Relaxed structures: CaScCuSe3

Superlattices of CaScCuSe3 and CaLaCuSe3 were built with (010) interfaces. Each has n planes of Sc and then n of La, and n was varied. Indices refer to the conventional cell of the ordered crystal (P21/m). Each stands free: its atoms and lattice relaxed, so the two kinds of layer share one in-plane lattice. The two pure crystals are given unstrained, in the same structure.

CaScCuSe3 (P21/m), relaxed in PBEsol (VASP):
{"group": "P2_1/m", "cell": {"a": 7.833, "b": 3.849, "c": 8.749, "beta": 104.11}, "sites": [["Ca", "2e", 0.1968, 0.75, 0.2514], ["Cu", "2e", 0.0819, 0.75, 0.5869], ["Sc", "2e", 0.3226, 0.25, 0.8338], ["Se", "2e", 0.0936, 0.75, 0.8658], ["Se", "2e", 0.2473, 0.25, 0.5208], ["Se", "2e", 0.4341, 0.25, 0.1561]]}

Ca2LaScCu2Se6 (Pm), 1 + 1 superlattice, relaxed in PBEsol (VASP):
{"group": "Pm", "cell": {"a": 8.214, "b": 3.947, "c": 8.799, "beta": 102.14}, "sites": [["Ca", "1a", 0.1826, 0, 0.2359], ["Ca", "1b", 0.8161, 0.5, 0.7517], ["Cu", "1a", 0.072, 0, 0.5788], ["Cu", "1b", 0.9113, 0.5, 0.4142], ["La", "1b", 0.3335, 0.5, 0.8334], ["Sc", "1a", 0.6814, 0, 0.176], ["Se", "1a", 0.0777, 0, 0.8609], ["Se", "1a", 0.5986, 0, 0.8516], ["Se", "1a", 0.762, 0, 0.4847], ["Se", "1b", 0.2205, 0.5, 0.4971], ["Se", "1b", 0.4475, 0.5, 0.1789], ["Se", "1b", 0.8968, 0.5, 0.1368]]}

Ca2LaScCu2Se6 (Pm), 1 + 1 superlattice, relaxed in r2SCAN (VASP):
{"group": "Pm", "cell": {"a": 8.344, "b": 3.994, "c": 8.905, "beta": 102.13}, "sites": [["Ca", "1a", 0.1825, 0, 0.2348], ["Ca", "1b", 0.8176, 0.5, 0.7553], ["Cu", "1a", 0.0701, 0, 0.5766], ["Cu", "1b", 0.9125, 0.5, 0.4175], ["La", "1b", 0.335, 0.5, 0.8308], ["Sc", "1a", 0.6799, 0, 0.1767], ["Se", "1a", 0.0814, 0, 0.8593], ["Se", "1a", 0.5986, 0, 0.8521], ["Se", "1a", 0.764, 0, 0.4845], ["Se", "1b", 0.2182, 0.5, 0.4964], ["Se", "1b", 0.4461, 0.5, 0.1758], ["Se", "1b", 0.8939, 0.5, 0.1403]]}

Ca2LaScCu2Se6 (P-1), 2 + 2 superlattice, relaxed in PBEsol (VASP):
{"group": "P-1", "cell": {"a": 7.926, "b": 8.188, "c": 8.8, "alpha": 102.13, "beta": 90.02, "gamma": 90.08}, "sites": [["Ca", "2i", 0.1258, 0.814, 0.7542], ["Ca", "2i", 0.3716, 0.1848, 0.2397], ["Cu", "2i", 0.1249, 0.9241, 0.4206], ["Cu", "2i", 0.3711, 0.0843, 0.5858], ["La", "2i", 0.3696, 0.6732, 0.1674], ["Sc", "2i", 0.1254, 0.3222, 0.8271], ["Se", "2i", 0.1085, 0.9134, 0.1424], ["Se", "2i", 0.1095, 0.4195, 0.1505], ["Se", "2i", 0.1232, 0.2363, 0.5165], ["Se", "2i", 0.3606, 0.0934, 0.8676], ["Se", "2i", 0.3611, 0.5657, 0.8209], ["Se", "2i", 0.3782, 0.7774, 0.502]]}

Ca2LaScCu2Se6 (P-1), 2 + 2 superlattice, relaxed in r2SCAN (VASP):
{"group": "P-1", "cell": {"a": 8.021, "b": 8.317, "c": 8.908, "alpha": 102.12, "beta": 90.06, "gamma": 90.07}, "sites": [["Ca", "2i", 0.1258, 0.8157, 0.757], ["Ca", "2i", 0.3717, 0.1833, 0.2373], ["Cu", "2i", 0.1242, 0.926, 0.4235], ["Cu", "2i", 0.3697, 0.0835, 0.5836], ["La", "2i", 0.3703, 0.6712, 0.1713], ["Sc", "2i", 0.1251, 0.3244, 0.8274], ["Se", "2i", 0.1096, 0.9102, 0.1456], ["Se", "2i", 0.1097, 0.4187, 0.1502], ["Se", "2i", 0.1229, 0.2351, 0.5177], ["Se", "2i", 0.3604, 0.568, 0.825], ["Se", "2i", 0.3607, 0.0976, 0.8662], ["Se", "2i", 0.3786, 0.7805, 0.5039]]}

CaLaCuSe3 (P21/m), relaxed in PBEsol (VASP):
{"group": "P2_1/m", "cell": {"a": 8.5, "b": 4.037, "c": 8.9, "beta": 99.79}, "sites": [["Ca", "2e", 0.1719, 0.75, 0.2319], ["Cu", "2e", 0.0797, 0.75, 0.5789], ["La", "2e", 0.3303, 0.25, 0.8195], ["Se", "2e", 0.087, 0.75, 0.8576], ["Se", "2e", 0.2146, 0.25, 0.4923], ["Se", "2e", 0.4115, 0.25, 0.1642]]}

CaLaCuSe3 (P21/m), relaxed in r2SCAN (VASP):
{"group": "P2_1/m", "cell": {"a": 8.604, "b": 4.088, "c": 9.047, "beta": 100.03}, "sites": [["Ca", "2e", 0.1725, 0.75, 0.2327], ["Cu", "2e", 0.0784, 0.75, 0.5773], ["La", "2e", 0.3309, 0.25, 0.8192], ["Se", "2e", 0.0885, 0.75, 0.855], ["Se", "2e", 0.2138, 0.25, 0.4943], ["Se", "2e", 0.4108, 0.25, 0.1628]]}
